Triclinic Y4In3GaO12 from first principles

This crystal was modelled from YGaO3 (Pnma) by replacing 75% of the Ga by Al in an ordered pattern, then replacing Al by In.

Method
VASP relaxed the cell in r2SCAN, with PBE PAW potentials (O, Ga_d, Y_sv, In_d), a 520 eV cutoff, Gaussian smearing of 0.1 eV. That geometry also served for the hybrid HSE06 (VASP). A copy was also relaxed with PBEsol (VASP).

Computing times, on virtual CPUs of a shared Intel Xeon server
Method | k-points | One run
r2SCAN (VASP) | 7×5×7 | 8.7 min on 16 CPUs
PBEsol (VASP) | 7×5×7 | 4.4 min on 16 CPUs
mBEEF (VASP) | 7×5×7 | 6.7 min on 16 CPUs
HSE06 (VASP) | 3×2×3 | 35 min on 16 CPUs
HSE06+BSE (VASP) | 4×3×4 | 48 min on 16 CPUs
One run is the wall time to compute the 20-atom cell from scratch, at fixed geometry with those k-points, plus any analysis of its bands, orbitals and charges, which differs between methods. Semilocal runs correct the energies, forces and stresses of HSE06 (VASP) for a coarse k-mesh, and a single run's time leaves them out. The time of a method with +BSE in its name includes its semilocal bands and screening, but not the run whose gap it borrows.

The HSE06 k-mesh is coarse, which can put its gap about 0.1 eV off.

Structure
data_Y4In3GaO12
_symmetry_space_group_name_H-M 'P-1'
_symmetry_Int_Tables_number 2
_cell_length_a 5.417
_cell_length_b 5.753
_cell_length_c 8.025
_cell_angle_alpha 89.24
_cell_angle_beta 89.88
_cell_angle_gamma 89.99
loop_
_atom_site_label
_atom_site_fract_x
_atom_site_fract_y
_atom_site_fract_z
O1 0.637 0.5634 0.2514
O2 0.8659 0.0595 0.2623
O3 0.2976 0.1827 0.4403
O4 0.1774 0.7029 0.4373
O5 0.1869 0.6923 0.0795
O6 0.311 0.1931 0.0829
In1 0 0 0
In2 0.5 0.5 0
In3 0.5 0.5 0.5
Ga1 0 0 0.5
Y1 0.5243 0.0645 0.7389
Y2 0.0217 0.4304 0.2605

Properties
Property | Method and value
Band gap (eV) | r2SCAN gives 3.53, HSE06 gives 4.41, PBEsol gives 2.87
Formation energy (eV/atom) | r2SCAN gives −2.897, PBEsol gives −2.682
Volume per atom (Å³) | r2SCAN gives 12.50, PBEsol gives 12.39
Harmonic-mean electron mass (m_e) | r2SCAN gives 0.405

In r2SCAN the gap is direct; the valence edge is mainly O p. Excitons were added by the Bethe-Salpeter equation (HSE06+BSE, in VASP), on PBEsol bands moved rigidly to the gap of HSE06. The equation's k-mesh and limited bands can put its refractive index 5% off, or 10% near the absorption edge. HSE06's gap is often 1 to 3 eV too narrow in a wide-gap crystal, and about 1 eV in a thin film, which puts the excitons too low by as much, and an index up to 15% too high. In HSE06+BSE, the mean refractive index at 589 nm is 2.17.

Stability
At 0 K, the machine-learned potential MACE-MPA-0 finds no imaginary vibration in a supercell of 80 atoms.